Relaxed structures: SiC

In SiC, every Si atom was replaced by Ge or Sn. Each began in the structure of SiC, and the atoms and the lattice relaxed within its symmetry.

SnC (P63/mmc), unstable to distortion according to a learned potential, relaxed in PBE+D3(BJ) (ABINIT) (doubtful):
{"group": "P6_3/mmc", "cell": {"a": 3.587, "c": 8.047}, "sites": [["C", "2b", 0, 0, 0.25], ["Sn", "2c", "1/3", "2/3", 0.25]]}
